Relaxed structures from a DFT study of B on O's site in HfO2 (Pca21)

They can include metastable forms and reference structures, such as a clean host or a free molecule. Learned potentials proposed many of the starting structures, and made any amorphous part.

A periodic cell (BHf64O127, charge +5), relaxed in r2SCAN:
192
Lattice="0 10.0601 10.1175 0 10.0601 -10.1175 -10.4923 10.0601 0" pbc="T T T"
O -1.18 10.204 -8.849
O -3.828 14.891 -8.846
O -6.448 15.289 -8.846
O -1.738 12.823 -8.346
O -7.172 17.975 -8.277
Hf -2.796 11.232 -7.573
Hf -5.428 13.919 -7.568
Hf -8.03 16.256 -7.582
Hf -0.179 8.854 -7.53
O -1.397 10.259 -6.322
O -4.041 14.907 -6.315
O -6.667 15.275 -6.318
O -9.226 19.924 -6.336
O -8.685 22.382 -6.007
O -0.716 7.894 -5.768
O -3.335 12.234 -5.796
O -5.959 12.926 -5.759
O -0.739 12.916 -5.751
O -8.585 17.256 -5.772
O -3.344 17.281 -5.8
O -5.955 17.928 -5.77
Hf -5.061 11.25 -5.055
Hf -7.699 13.911 -5.052
Hf -10.314 16.278 -5.066
Hf -10.318 21.271 -5.054
Hf -2.472 8.893 -5.04
Hf -2.498 13.898 -4.997
Hf -5.077 16.259 -5.048
Hf -7.692 18.912 -5.035
O -1.246 5.256 -3.839
O -3.848 9.878 -3.784
O -6.47 10.278 -3.778
O -1.214 10.258 -3.804
O -3.853 14.898 -3.776
O -6.471 15.279 -3.79
O -1.219 15.264 -3.787
O -9.081 19.935 -3.809
O -3.822 19.915 -3.788
O -6.444 20.282 -3.787
O -9.08 24.959 -3.849
O -9.102 14.898 -3.737
O -4.532 12.25 -3.26
O -1.911 17.922 -3.269
O -9.757 22.308 -3.31
O -7.151 22.951 -3.29
O -1.918 7.895 -3.243
O -7.176 12.922 -3.212
O -1.924 12.912 -3.228
O -9.779 17.252 -3.23
O -4.539 17.256 -3.245
O -7.164 17.933 -3.241
Hf -0.232 3.895 -2.696
Hf -0.171 8.906 -2.557
Hf -8.032 11.226 -2.565
Hf -5.404 13.932 -2.55
Hf -2.809 6.219 -2.52
Hf -5.429 8.894 -2.506
Hf -2.798 11.235 -2.508
Hf -0.166 13.904 -2.52
Hf -2.797 16.246 -2.521
Hf -8.008 16.301 -2.533
Hf -5.394 18.945 -2.516
Hf -8.029 21.285 -2.518
O -1.403 5.166 -1.285
O -1.41 10.234 -1.272
O -4.043 14.889 -1.252
O -6.644 15.273 -1.25
O -1.409 15.278 -1.262
O -9.28 19.91 -1.274
O -4.028 19.944 -1.259
O -6.65 20.303 -1.27
O -9.27 24.965 -1.286
O -4.041 9.86 -1.249
O -6.702 10.286 -1.227
O -9.37 14.672 -1.077
O -3.322 7.196 -0.715
O -5.959 7.906 -0.703
O -0.709 7.892 -0.733
O -3.329 12.223 -0.703
O -5.948 12.867 -0.728
O -0.701 12.908 -0.725
O -8.604 17.166 -0.716
O -3.34 17.252 -0.724
O -5.971 17.928 -0.739
O -0.707 17.967 -0.718
O -8.569 22.289 -0.733
O -3.237 22.305 -0.718
O -5.938 22.976 -0.728
O -8.559 27.332 -0.725
O -0.55 2.875 -0.648
O -8.769 12.364 -0.608
B -9.753 13.47 -0.284
Hf -10.423 10.965 -0.115
Hf -2.494 3.899 0.028
Hf -5.084 6.195 -0.01
Hf -7.667 8.859 0.033
Hf -2.455 8.9 0.002
Hf -5.024 11.19 0.037
Hf -2.437 13.915 0.012
Hf -5.058 16.282 0.012
Hf -10.393 16.378 0.039
Hf -7.695 18.947 -0.033
Hf -2.48 18.894 0.026
Hf -10.311 21.292 0.008
Hf -5.057 21.313 0.001
Hf -7.695 23.973 0.01
Hf -10.31 26.321 -0.012
Hf -7.414 13.897 0.098
O -9.485 13.855 1.083
O -6.441 20.336 1.244
O -1.246 5.244 1.293
O -3.79 9.86 1.28
O -9.079 10.165 1.264
O -6.385 10.204 1.302
O -1.185 10.229 1.263
O -3.845 14.896 1.283
O -6.506 15.275 1.326
O -1.198 15.288 1.262
O -9.073 19.896 1.262
O -3.814 19.947 1.269
O -9.076 24.978 1.265
O -4.525 7.196 1.79
O -1.844 7.853 1.775
O -4.509 12.222 1.819
O -7.087 12.844 1.814
O -1.895 12.919 1.819
O -9.677 17.101 1.825
O -4.532 17.281 1.78
O -1.917 17.942 1.826
O -7.14 18.009 1.751
O -9.767 22.285 1.814
O -4.478 22.329 1.793
O -7.146 22.976 1.813
O -9.749 27.39 1.771
Hf -2.822 6.232 2.537
Hf -0.148 8.869 2.53
Hf -2.76 11.234 2.54
Hf -0.161 13.92 2.53
Hf -2.795 16.262 2.534
Hf -5.395 18.982 2.502
Hf -8.036 21.292 2.528
Hf -5.364 8.845 2.564
Hf -7.847 11.151 2.621
Hf -5.36 13.88 2.598
Hf -0.309 3.963 2.699
Hf -7.844 16.509 2.832
O -9.248 15.011 3.665
O -1.448 5.23 3.831
O -4.004 9.868 3.804
O -6.605 10.211 3.84
O -1.37 10.232 3.775
O -4.025 14.899 3.82
O -1.412 15.284 3.779
O -9.259 19.92 3.793
O -4.031 19.925 3.8
O -6.621 20.307 3.795
O -9.279 24.963 3.811
O -6.621 15.209 3.853
O -6.089 17.811 4.175
O -0.702 7.872 4.322
O -3.323 12.235 4.341
O -5.979 12.841 4.329
O -3.361 17.277 4.344
O -0.697 12.935 4.373
O -8.567 22.278 4.359
O -8.609 17.332 4.47
Hf -2.466 13.929 5.037
Hf -2.438 8.886 5.051
Hf -5.038 11.21 5.094
Hf -7.702 13.884 5.066
Hf -10.343 16.267 5.092
Hf -5.065 16.259 5.091
Hf -7.677 19.026 5.095
Hf -10.321 21.292 5.052
O -1.211 10.243 6.315
O -3.839 14.902 6.335
O -6.464 15.273 6.339
O -9.081 19.943 6.323
O -4.523 12.226 6.88
O -1.906 12.925 6.874
O -9.793 17.232 6.889
O -4.548 17.28 6.868
O -7.146 17.96 6.859
O -9.793 22.287 6.904
Hf -0.194 8.829 7.547
Hf -2.813 11.229 7.569
Hf -5.42 13.917 7.594
Hf -8.027 16.257 7.582
O -1.425 10.223 8.832
O -9.27 19.895 8.83
O -4.035 14.899 8.863
O -6.653 15.277 8.855

A periodic cell (BHf64O127, charge +5), relaxed in r2SCAN:
192
Lattice="0 10.0601 10.1175 0 10.0601 -10.1175 -10.4923 10.0601 0" pbc="T T T"
O -0.572 10.083 -8.829
O -3.849 14.905 -8.824
O -6.472 15.275 -8.822
O -7.175 17.93 -8.36
O -1.844 12.859 -8.349
B -10.391 20.889 -7.715
Hf -8.032 16.217 -7.612
Hf -2.86 11.34 -7.463
Hf -5.441 13.934 -7.546
Hf -0.13 8.455 -7.289
O -9.201 20.053 -7.343
O -0.865 10.67 -6.624
O -4.037 14.912 -6.295
O -6.697 15.282 -6.298
O -6.685 20.18 -6.2
O -8.887 17.544 -6.001
O -0.726 13.105 -5.791
O -3.349 17.282 -5.755
O -6.043 17.847 -5.788
O -3.32 12.261 -5.729
O -5.949 12.936 -5.748
O -0.927 7.892 -5.559
O -8.741 22.276 -5.643
Hf -2.462 14.021 -5.059
Hf -5.09 11.26 -5.019
Hf -7.694 13.906 -5.032
Hf -10.359 16.212 -4.987
Hf -5.068 16.255 -5.015
Hf -7.67 18.843 -4.912
Hf -2.772 8.577 -4.696
Hf -0.107 11.549 -4.704
O -9.168 20.007 -3.992
O -1.362 10.131 -3.903
O -1.251 5.235 -3.769
O -6.475 10.273 -3.77
O -9.109 14.912 -3.794
O -3.817 14.907 -3.752
O -6.466 15.281 -3.773
O -1.235 15.282 -3.781
O -3.827 19.931 -3.765
O -9.102 24.947 -3.772
O -3.931 9.94 -3.705
O -6.458 20.268 -3.732
O -1.719 12.741 -3.438
O -9.733 17.302 -3.289
O -7.136 22.947 -3.275
O -4.506 12.289 -3.239
O -7.163 12.922 -3.231
O -4.529 17.272 -3.227
O -7.145 17.919 -3.214
O -1.885 17.955 -3.233
O -1.898 7.828 -3.032
O -9.736 22.321 -3.028
Hf -0.188 3.874 -2.537
Hf -5.43 8.931 -2.526
Hf -0.168 8.9 -2.548
Hf -8.009 11.248 -2.506
Hf -2.824 11.25 -2.493
Hf -5.408 13.937 -2.494
Hf -0.179 13.978 -2.459
Hf -8.048 16.24 -2.475
Hf -2.791 16.286 -2.506
Hf -5.369 18.954 -2.458
Hf -7.998 21.26 -2.506
Hf -2.82 6.127 -2.439
O -1.381 10.27 -1.309
O -9.293 14.924 -1.269
O -6.644 15.299 -1.258
O -1.417 15.257 -1.258
O -9.243 19.906 -1.332
O -9.258 24.935 -1.253
O -1.415 5.228 -1.243
O -4.02 9.869 -1.232
O -6.622 10.244 -1.246
O -4.029 14.927 -1.243
O -3.995 19.922 -1.217
O -6.622 20.315 -1.221
O -0.735 2.918 -0.754
O -5.949 7.86 -0.755
O -3.363 7.194 -0.687
O -0.676 7.926 -0.683
O -3.341 12.247 -0.729
O -8.583 12.267 -0.709
O -5.964 12.924 -0.712
O -0.718 12.918 -0.696
O -8.556 17.256 -0.685
O -3.304 17.288 -0.699
O -5.939 17.948 -0.705
O -0.703 17.901 -0.739
O -8.529 22.246 -0.665
O -3.322 22.317 -0.724
O -5.929 22.958 -0.692
O -8.56 27.298 -0.742
Hf -10.33 11.342 -0.186
Hf -2.474 3.872 0.03
Hf -5.077 6.175 0.048
Hf -7.579 8.787 -0.03
Hf -2.441 8.902 0
Hf -5.089 11.236 0.032
Hf -2.45 13.899 0.041
Hf -7.695 13.97 -0.023
Hf -10.324 16.304 0.024
Hf -5.07 16.279 0.008
Hf -7.662 18.942 0.04
Hf -2.389 18.886 0.048
Hf -10.297 21.285 -0.008
Hf -5.028 21.287 0.039
Hf -7.683 23.932 0.03
Hf -10.311 26.277 -0.025
O -1.247 5.245 1.268
O -3.867 9.865 1.283
O -6.546 10.269 1.318
O -1.219 10.264 1.253
O -9.116 14.867 1.277
O -3.859 14.889 1.271
O -6.468 15.333 1.266
O -1.202 15.266 1.273
O -9.061 19.935 1.262
O -3.624 20.014 1.311
O -6.365 20.278 1.304
O -9.071 24.925 1.278
O -7.19 13.009 1.741
O -9.731 27.282 1.686
O -4.577 7.208 1.832
O -1.924 7.915 1.819
O -4.565 12.234 1.804
O -9.783 17.258 1.844
O -4.489 17.301 1.774
O -7.141 17.957 1.85
O -9.788 22.28 1.829
O -7.142 22.96 1.844
O -9.834 12.076 1.888
O -1.938 12.923 1.857
O -1.849 17.922 1.873
O -4.513 22.324 1.86
Hf -0.204 3.976 2.539
Hf -2.824 6.265 2.538
Hf -0.177 8.908 2.54
Hf -2.818 11.22 2.546
Hf -5.427 13.941 2.483
Hf -2.815 16.207 2.519
Hf -8.045 16.279 2.55
Hf -5.453 8.873 2.562
Hf -0.171 13.89 2.558
Hf -5.38 18.927 2.593
Hf -8.038 21.287 2.559
Hf -7.724 11.489 2.865
O -1.413 5.302 3.771
O -4.073 9.859 3.82
O -1.425 10.266 3.812
O -4.073 14.827 3.801
O -9.28 14.918 3.809
O -6.66 15.22 3.813
O -1.427 15.284 3.813
O -9.278 19.933 3.826
O -6.633 20.316 3.828
O -9.287 25.033 3.812
O -3.949 19.924 3.877
O -6.191 12.682 4.119
O -3.408 17.167 4.254
O -5.96 17.931 4.339
O -0.7 7.913 4.356
O -3.392 12.232 4.356
O -0.711 12.928 4.388
O -8.562 17.256 4.37
O -8.591 22.303 4.363
Hf -5.113 16.204 5.037
Hf -2.435 8.889 5.087
Hf -5.061 11.192 5.109
Hf -7.744 13.935 5.114
Hf -2.476 13.893 5.076
Hf -10.318 16.299 5.077
Hf -7.697 18.95 5.079
Hf -10.327 21.288 5.1
O -3.879 14.914 6.347
O -6.466 15.256 6.339
O -1.2 10.248 6.372
O -9.065 19.92 6.398
O -4.357 17.446 6.652
O -4.538 12.229 6.861
O -1.929 12.925 6.876
O -9.764 17.255 6.884
O -7.103 17.923 6.874
O -9.797 22.268 6.951
Hf -0.15 8.858 7.625
Hf -2.789 11.237 7.615
Hf -5.427 13.886 7.629
Hf -8.021 16.254 7.601
O -1.387 10.269 8.924
O -4.047 14.896 8.883
O -6.651 15.258 8.873
O -9.226 19.895 9.027

A periodic cell (BHf32O63, charge +5), relaxed in r2SCAN:
96
Lattice="10.4923 0 0 5.2462 -10.0601 0 5.2462 0 -10.1175" pbc="T T T"
Hf 15.911 -8.939 -10.116
Hf 15.882 -3.785 -10.093
Hf 10.71 -3.737 -10.073
B 10.011 -6.84 -9.226
O 19.816 -9.797 -8.876
O 10.271 -5.441 -8.915
O 11.938 -0.17 -8.858
O 6.714 -0.104 -8.856
O 14.581 -9.975 -8.822
O 17.243 -5.12 -8.802
O 14.471 -4.841 -8.799
O 11.07 -7.653 -8.567
O 8.773 -2.436 -8.458
O 16.518 -7.788 -8.393
O 13.816 -7.227 -8.382
O 8.728 -7.136 -8.441
O 13.909 -2.072 -8.416
O 11.403 -2.97 -8.292
O 6.002 -2.754 -8.326
Hf 13.051 -8.916 -7.572
Hf 18.181 -8.855 -7.607
Hf 10.404 -1.252 -7.584
Hf 5.089 -1.087 -7.606
Hf 15.551 -6.198 -7.536
Hf 7.619 -3.76 -7.434
Hf 13.245 -3.524 -7.253
Hf 10.577 -6.333 -6.994
O 9.099 -4.921 -6.396
O 11.713 -0.133 -6.356
O 14.331 -9.881 -6.343
O 9.113 -9.832 -6.325
O 11.849 -5.01 -6.343
O 6.494 -0.126 -6.323
O 6.413 -5.18 -6.242
O 14.375 -4.88 -6.195
O 12.154 -7.63 -6.057
O 4.341 -2.324 -6.011
O 9.705 -2.204 -5.853
O 7.112 -7.815 -5.849
O 14.909 -7.285 -5.84
O 7.06 -2.784 -5.752
O 12.31 -2.668 -5.696
O 9.664 -7.246 -5.512
Hf 15.919 -8.865 -5.051
Hf 10.673 -8.938 -4.991
Hf 7.946 -6.168 -4.989
Hf 5.381 -3.832 -4.962
Hf 10.651 -3.767 -5.001
Hf 8.05 -1.141 -5.033
Hf 13.282 -1.05 -5.01
Hf 13.332 -6.191 -4.949
O 14.513 -9.857 -3.83
O 9.285 -9.845 -3.772
O 11.898 -5.188 -3.799
O 9.252 -4.8 -3.827
O 6.649 -0.175 -3.801
O 11.895 -0.132 -3.807
O 6.625 -5.194 -3.679
O 14.535 -4.845 -3.689
O 11.275 -7.839 -3.321
O 3.366 -2.176 -3.317
O 8.595 -2.166 -3.277
O 5.943 -7.844 -3.237
O 13.873 -7.19 -3.18
O 8.535 -7.139 -3.164
O 5.968 -2.823 -3.239
O 11.21 -2.843 -3.238
Hf 10.314 -6.169 -2.596
Hf 10.325 -1.169 -2.565
Hf 7.717 -8.858 -2.516
Hf 12.949 -8.888 -2.537
Hf 7.722 -3.814 -2.481
Hf 12.956 -3.815 -2.492
Hf 5.083 -1.163 -2.514
Hf 5.126 -6.159 -2.436
O 14.392 -9.826 -1.302
O 11.632 -5.202 -1.259
O 9.106 -4.825 -1.264
O 1.287 -0.286 -1.304
O 6.483 -0.18 -1.275
O 9.098 -9.871 -1.24
O 6.495 -5.215 -1.066
O 3.776 -4.871 -1.128
O 7.138 -7.911 -0.755
O 12.383 -7.901 -0.773
O 9.804 -7.23 -0.776
O 4.52 -2.189 -0.793
O 9.781 -2.14 -0.763
O 1.899 -2.865 -0.726
O 7.147 -2.809 -0.729
O 4.541 -7.197 -0.497
Hf 5.503 -9.074 -0.097
Hf 8.188 -6.296 -0.078
Hf 13.025 -6.187 -0.085
Hf 2.838 -1.225 -0.011
Hf 8.067 -1.127 -0.04

A periodic cell (BHf32O63, charge +3), relaxed in r2SCAN:
96
Lattice="10.4923 0 0 5.2462 -10.0601 0 5.2462 0 -10.1175" pbc="T T T"
Hf 10.639 -3.862 -10.091
Hf 15.9 -3.856 -10.115
O 11.776 -0.337 -8.952
O 14.481 -9.884 -8.855
O 19.702 -9.866 -8.88
O 9.271 -5.019 -8.862
O 6.629 -0.201 -8.868
O 17.174 -5.266 -8.835
O 11.932 -5.217 -8.84
O 14.54 -4.834 -8.844
O 11.238 -7.875 -8.367
O 16.479 -7.918 -8.315
O 13.856 -7.215 -8.313
O 5.958 -2.875 -8.296
O 11.16 -2.928 -8.257
O 8.573 -2.245 -8.342
O 13.815 -2.135 -8.299
Hf 18.019 -9.096 -7.775
Hf 12.944 -8.898 -7.604
O 8.747 -7.416 -7.638
Hf 10.451 -6.177 -7.601
Hf 15.561 -6.202 -7.583
Hf 7.706 -3.91 -7.555
Hf 12.965 -3.833 -7.583
Hf 5.119 -1.186 -7.642
Hf 10.255 -1.227 -7.604
O 11.738 -0.163 -6.379
O 14.327 -9.875 -6.322
O 9.136 -9.498 -6.311
O 6.45 -5.22 -6.287
O 11.727 -5.217 -6.302
O 9.13 -4.923 -6.298
O 14.343 -4.823 -6.318
O 6.485 -0.205 -6.327
B 8.879 -7.957 -6.24
O 12.329 -7.812 -5.822
O 15.077 -7.218 -5.778
O 7.176 -2.883 -5.778
O 12.434 -2.843 -5.759
O 9.783 -2.179 -5.783
O 4.544 -2.039 -5.808
O 7.448 -7.884 -5.74
Hf 5.394 -3.791 -5.055
Hf 10.688 -3.841 -5.05
Hf 8.054 -1.193 -5.052
Hf 10.792 -8.937 -4.976
Hf 15.892 -8.912 -5.033
Hf 13.319 -6.179 -5.035
Hf 13.295 -1.173 -5.015
Hf 7.981 -6.037 -4.931
O 9.309 -9.875 -3.794
O 14.561 -9.858 -3.806
O 11.907 -5.21 -3.798
O 6.623 -5.138 -3.75
O 9.275 -4.802 -3.786
O 14.535 -4.828 -3.795
O 6.714 -0.157 -3.79
O 11.916 -0.161 -3.819
O 5.976 -7.839 -3.307
O 5.953 -2.801 -3.276
O 11.203 -2.844 -3.262
O 3.323 -2.163 -3.279
O 11.223 -7.863 -3.234
O 8.582 -7.156 -3.239
O 13.828 -7.187 -3.232
O 8.573 -2.143 -3.221
Hf 7.706 -8.86 -2.539
Hf 12.974 -8.865 -2.481
Hf 5.076 -6.189 -2.508
Hf 10.307 -6.19 -2.525
Hf 7.685 -3.802 -2.478
Hf 12.935 -3.833 -2.549
Hf 5.075 -1.165 -2.506
Hf 10.338 -1.17 -2.527
O 9.065 -9.867 -1.269
O 14.343 -9.879 -1.281
O 11.713 -5.229 -1.267
O 3.817 -4.814 -1.28
O 9.077 -4.831 -1.256
O 1.219 -0.18 -1.286
O 6.451 -0.157 -1.3
O 6.433 -5.205 -1.239
O 7.14 -7.865 -0.763
O 4.487 -7.197 -0.683
O 9.784 -7.199 -0.734
O 1.898 -2.866 -0.733
O 7.126 -2.858 -0.7
O 4.527 -2.175 -0.726
O 9.779 -2.183 -0.719
O 12.423 -7.911 -0.633
Hf 13.23 -6.127 -0.105
Hf 5.427 -8.879 -0.019
Hf 10.597 -8.905 -0.041
Hf 8.043 -6.204 0.001
Hf 2.775 -1.186 -0.018
Hf 8.05 -1.192 -0.049

A periodic cell (BHf32O63, charge +5), relaxed in HSE06:
96
Lattice="10.4923 0 0 5.2462 -10.0601 0 5.2462 0 -10.1175" pbc="T T T"
Hf 13.303 -6.195 -10.115
Hf 18.532 -6.245 -10.108
Hf 13.207 -1.301 -10.107
O 11.896 -5.202 -8.86
O 9.256 -4.842 -8.851
O 14.505 -4.842 -8.861
O 14.489 -9.884 -8.835
O 17.166 -5.295 -8.822
O 6.589 -0.166 -8.833
O 11.868 -0.22 -8.849
O 16.335 -7.856 -8.352
O 5.972 -2.937 -8.37
O 11.226 -2.85 -8.367
O 11.008 -7.928 -8.264
O 8.689 -7.395 -8.279
O 13.711 -7.203 -8.288
O 8.553 -2.203 -8.349
O 13.914 -2.085 -8.335
O 9.307 -9.627 -7.729
B 9.737 -8.26 -7.608
Hf 15.502 -6.165 -7.556
Hf 10.414 -5.965 -7.615
Hf 7.678 -3.887 -7.598
Hf 12.974 -3.789 -7.618
Hf 10.263 -1.24 -7.579
Hf 12.962 -8.915 -7.504
Hf 17.801 -8.885 -7.511
Hf 5.241 -1.368 -7.414
O 9.775 -7.68 -6.254
O 6.425 -5.178 -6.307
O 11.699 -5.206 -6.295
O 9.073 -4.988 -6.314
O 14.31 -4.797 -6.314
O 11.638 -0.194 -6.261
O 14.272 -9.903 -6.242
O 6.374 -0.101 -6.23
O 12.325 -2.876 -5.89
O 6.976 -2.709 -5.947
O 17.568 -7.881 -5.757
O 15.009 -7.195 -5.778
O 9.673 -2.271 -5.844
O 12.403 -7.837 -5.742
O 4.378 -2.092 -5.726
Hf 7.934 -6.198 -5.037
Hf 13.309 -6.187 -5.02
Hf 10.639 -3.865 -5.041
Hf 5.371 -3.833 -5.04
Hf 8.014 -1.212 -4.999
Hf 15.829 -8.87 -4.943
Hf 10.795 -8.821 -4.82
Hf 13.062 -1.44 -4.742
O 9.254 -9.979 -3.997
O 6.648 -5.21 -3.814
O 11.866 -5.209 -3.765
O 9.257 -4.868 -3.798
O 14.522 -4.832 -3.767
O 6.716 -0.16 -3.717
O 11.88 -0.116 -3.743
O 14.546 -9.89 -3.63
O 8.771 -7.333 -3.501
O 11.394 -2.685 -3.462
O 6.02 -2.827 -3.315
O 8.653 -2.239 -3.291
O 6.031 -7.833 -3.233
O 13.862 -7.225 -3.242
O 11.306 -7.883 -3.119
O 3.394 -2.249 -3.119
Hf 7.755 -8.876 -2.582
Hf 5.078 -6.206 -2.503
Hf 10.322 -6.192 -2.5
Hf 7.715 -3.885 -2.54
Hf 12.959 -3.941 -2.464
Hf 5.121 -1.183 -2.535
Hf 10.34 -1.227 -2.463
Hf 13.032 -8.887 -2.384
O 9.115 -9.873 -1.334
O 6.479 -5.232 -1.27
O 9.104 -4.87 -1.282
O 1.273 -0.213 -1.278
O 11.735 -5.269 -1.242
O 3.844 -4.87 -1.234
O 6.487 -0.225 -1.245
O 14.372 -9.892 -0.969
O 7.166 -7.889 -0.756
O 9.734 -7.239 -0.769
O 7.14 -2.894 -0.768
O 12.367 -2.865 -0.761
O 9.741 -2.255 -0.772
O 4.536 -7.233 -0.723
O 4.551 -2.156 -0.718
O 12.401 -7.926 -0.628
Hf 5.548 -8.886 -0.1
Hf 10.615 -8.929 -0.037
Hf 5.396 -3.851 -0.036
Hf 10.671 -3.898 -0.009
Hf 2.798 -1.191 -0.013

A periodic cell (BHf32O63, charge +4, net moment 1 μB), relaxed in HSE06:
96
Lattice="10.4923 0 0 5.2462 -10.0601 0 5.2462 0 -10.1175" pbc="T T T"
Hf 15.898 -8.911 -10.107
Hf 13.307 -6.203 -10.115
Hf 15.922 -3.881 -10.104
Hf 13.211 -1.254 -10.11
Hf 8.044 -1.178 -10.101
O 14.525 -9.881 -8.814
O 17.168 -5.269 -8.811
O 11.905 -5.188 -8.848
O 9.259 -4.793 -8.843
O 14.509 -4.836 -8.842
O 11.911 -0.202 -8.813
O 6.642 -0.134 -8.845
O 9.4 -9.568 -8.35
O 16.426 -7.883 -8.278
O 11.078 -7.84 -8.327
O 8.726 -7.3 -8.331
O 13.755 -7.217 -8.306
O 5.955 -2.906 -8.29
O 11.208 -2.856 -8.327
O 8.542 -2.18 -8.29
O 13.853 -2.087 -8.308
B 9.782 -8.262 -7.829
Hf 15.517 -6.189 -7.558
Hf 10.405 -5.942 -7.639
Hf 7.674 -3.876 -7.552
Hf 12.966 -3.798 -7.581
Hf 10.277 -1.223 -7.563
Hf 12.978 -8.917 -7.519
Hf 5.136 -1.278 -7.497
Hf 17.958 -8.91 -7.433
O 9.666 -8.044 -6.411
O 6.402 -5.209 -6.289
O 11.683 -5.193 -6.289
O 9.067 -5.062 -6.297
O 14.301 -4.821 -6.304
O 6.387 -0.159 -6.269
O 11.608 -0.186 -6.25
O 14.26 -9.905 -6.245
O 12.338 -7.818 -5.789
O 14.984 -7.222 -5.787
O 7.116 -2.86 -5.783
O 12.37 -2.873 -5.797
O 9.725 -2.253 -5.795
O 7.083 -7.884 -5.711
O 4.501 -2.125 -5.749
Hf 7.885 -6.179 -4.981
Hf 13.297 -6.194 -5.019
Hf 10.649 -3.859 -4.988
Hf 5.364 -3.84 -5.023
Hf 8.027 -1.233 -4.99
Hf 13.184 -1.243 -4.987
Hf 10.79 -8.887 -4.874
Hf 15.822 -8.88 -4.944
O 9.275 -9.922 -3.896
O 6.618 -5.219 -3.771
O 11.879 -5.234 -3.764
O 9.231 -4.864 -3.787
O 14.508 -4.848 -3.763
O 11.889 -0.178 -3.757
O 14.53 -9.904 -3.668
O 6.69 -0.188 -3.736
O 8.727 -7.307 -3.454
O 13.861 -7.246 -3.261
O 11.22 -2.857 -3.257
O 6.006 -7.863 -3.216
O 11.281 -7.877 -3.175
O 5.966 -2.857 -3.247
O 3.334 -2.195 -3.218
O 8.598 -2.204 -3.225
Hf 7.743 -8.904 -2.57
Hf 5.062 -6.211 -2.49
Hf 10.33 -6.189 -2.496
Hf 7.699 -3.873 -2.515
Hf 12.951 -3.872 -2.491
Hf 5.068 -1.19 -2.522
Hf 10.332 -1.229 -2.463
Hf 12.998 -8.893 -2.42
O 9.102 -9.866 -1.284
O 9.102 -4.853 -1.264
O 1.263 -0.22 -1.277
O 6.473 -5.227 -1.249
O 11.727 -5.245 -1.237
O 3.842 -4.854 -1.238
O 6.468 -0.212 -1.235
O 14.356 -9.888 -1.07
O 7.164 -7.888 -0.752
O 12.403 -7.902 -0.661
O 4.527 -7.229 -0.729
O 9.763 -7.222 -0.738
O 1.905 -2.864 -0.703
O 7.149 -2.875 -0.732
O 4.534 -2.162 -0.716
O 9.768 -2.197 -0.68
Hf 5.51 -8.908 -0.115
Hf 13.279 -6.214 -0.007
Hf 5.403 -3.839 -0.031

A periodic cell (BHf32O63, charge +3), relaxed in HSE06:
96
Lattice="10.4923 0 0 5.2462 -10.0601 0 5.2462 0 -10.1175" pbc="T T T"
Hf 15.916 -8.889 -10.113
Hf 13.266 -1.2 -10.112
Hf 8.03 -1.12 -10.085
O 17.145 -5.216 -8.852
O 14.49 -4.861 -8.906
O 9.25 -4.827 -8.855
O 14.527 -9.867 -8.815
O 19.742 -9.873 -8.828
B 12.11 -7.132 -8.775
O 11.848 -5.594 -8.845
O 11.88 -0.211 -8.847
O 6.6 -0.108 -8.825
O 8.656 -7.281 -8.355
O 16.399 -7.876 -8.308
O 13.535 -7.199 -8.276
O 11.192 -2.996 -8.336
O 5.957 -2.854 -8.311
O 13.795 -2.185 -8.287
O 8.56 -2.144 -8.308
Hf 18.157 -8.912 -7.565
Hf 15.588 -6.179 -7.567
Hf 7.687 -3.838 -7.582
Hf 5.05 -1.19 -7.579
Hf 10.344 -1.239 -7.586
Hf 12.997 -9.045 -7.464
Hf 10.2 -6.166 -7.51
Hf 12.938 -3.86 -7.547
O 9.083 -9.879 -6.324
O 14.364 -9.947 -6.282
O 6.432 -5.236 -6.335
O 11.683 -5.219 -6.325
O 9.036 -4.875 -6.321
O 14.323 -4.868 -6.348
O 6.47 -0.233 -6.314
O 11.7 -0.206 -6.322
O 7.157 -7.909 -5.76
O 12.403 -7.937 -5.77
O 9.762 -7.228 -5.764
O 15.008 -7.248 -5.84
O 12.415 -2.872 -5.808
O 4.535 -2.182 -5.791
O 9.784 -2.224 -5.806
O 7.168 -2.893 -5.75
Hf 10.677 -8.902 -5.056
Hf 13.278 -6.232 -5.071
Hf 5.4 -3.859 -5.058
Hf 13.293 -1.198 -5.078
Hf 15.906 -8.899 -5.037
Hf 8.011 -6.226 -5.011
Hf 10.661 -3.865 -5.038
Hf 8.052 -1.228 -5.008
O 9.265 -9.861 -3.795
O 14.544 -9.884 -3.767
O 6.634 -5.214 -3.81
O 11.913 -5.224 -3.8
O 9.279 -4.87 -3.827
O 14.511 -4.848 -3.816
O 6.654 -0.202 -3.785
O 11.915 -0.214 -3.806
O 11.199 -7.896 -3.263
O 13.844 -7.222 -3.293
O 11.21 -2.856 -3.257
O 3.347 -2.159 -3.262
O 6.004 -7.895 -3.211
O 8.557 -7.174 -3.159
O 5.958 -2.85 -3.249
O 8.614 -2.167 -3.227
Hf 7.754 -8.958 -2.632
Hf 5.063 -6.21 -2.552
Hf 10.387 -6.186 -2.571
Hf 7.69 -3.837 -2.581
Hf 12.963 -3.842 -2.55
Hf 12.942 -8.887 -2.53
Hf 5.086 -1.174 -2.526
Hf 10.348 -1.167 -2.501
O 9.215 -4.69 -1.363
O 6.534 -5.227 -1.293
O 11.756 -5.208 -1.268
O 3.868 -4.828 -1.28
O 6.454 -0.199 -1.254
O 1.226 -0.008 -1.266
O 14.307 -9.87 -1.249
O 9.062 -9.822 -1.246
O 4.504 -7.213 -0.78
O 1.921 -2.788 -0.755
O 12.377 -7.88 -0.727
O 9.754 -7.17 -0.729
O 7.173 -2.903 -0.711
O 4.535 -2.151 -0.706
O 9.828 -2.095 -0.666
Hf 8.215 -5.993 -0.186
Hf 5.373 -3.844 -0.055
Hf 5.285 -8.906 0.001
O 6.995 -7.671 -0.05
Hf 13.287 -6.196 -0.015
Hf 10.731 -3.801 -0.016
